Ba2SrZr3O9 (P63/mmc)

This crystal was modelled from BaTiO3 (C2221) by replacing Ti by Zr, then replacing 33.3% of the Ba by Sr in an ordered pattern.

How was it computed?
The geometry is from HSE06 (our DFT code, 420 eV cutoff) under symmetry constraints. Values from r2SCAN (our DFT code) and the machine-learned potential MACE-MPA-0 follow a separate relaxation.

Computing times, on virtual CPUs of a shared AMD EPYC server
Method | k-points | One run
HSE06 (our DFT code) | 3×3×1 | 46 s on 2 CPUs
r2SCAN (our DFT code) | 4×4×2 | 43 s on 2 CPUs
TASK (VASP) | 4×4×2 | not given
N12-SX (VASP) | 3×3×1 | not given
MACE-MPA-0 | n/a | under 1 s on 1 CPU
One run is the wall time to compute the 30-atom cell from scratch, at fixed geometry with those k-points, plus any analysis of its bands, orbitals and charges, which differs between methods. Semilocal runs correct the energies, forces and stresses of HSE06 (our DFT code) for a coarse k-mesh, and a single run's time leaves them out.

A machine-learned potential finds that this structure, once disturbed, distorts and gains at least 17 meV per atom. The HSE06 k-mesh is coarse, which can put its gap about 0.05 eV off.

Where are the atoms?
data_Ba2SrZr3O9
_symmetry_space_group_name_H-M 'P63/mmc'
_symmetry_Int_Tables_number 194
_cell_length_a 5.969
_cell_length_b 5.969
_cell_length_c 14.725
_cell_angle_alpha 90
_cell_angle_beta 90
_cell_angle_gamma 120
loop_
_atom_site_label
_atom_site_fract_x
_atom_site_fract_y
_atom_site_fract_z
O1 0.5131 0.0262 0.25
O2 0.3232 0.1616 0.0845
Zr1 0 0 0
Zr2 0.6667 0.3333 0.151
Sr1 0 0 0.25
Ba1 0.3333 0.6667 0.1115

Zr has 6 O at 2.03 to 2.16 Å.

What is known of its stability?
At 0 K, HSE06 finds it unstable, with imaginary vibration at the zone centre (down to 124i cm⁻¹).

What does the calculation predict?
Property | Method and value
Band gap (eV) | HSE06 gives 4.70, r2SCAN gives 3.68
Formation energy (eV/atom) | HSE06 gives −3.333, r2SCAN gives −3.506, MACE-MPA-0 gives −3.306
Volume per atom (Å³) | HSE06 gives 15.14, r2SCAN gives 15.25, MACE-MPA-0 gives 15.79
Harmonic-mean electron mass (m_e) | r2SCAN gives 0.597
Harmonic-mean hole mass (m_e) | r2SCAN gives 1.70

In HSE06 the gap is direct.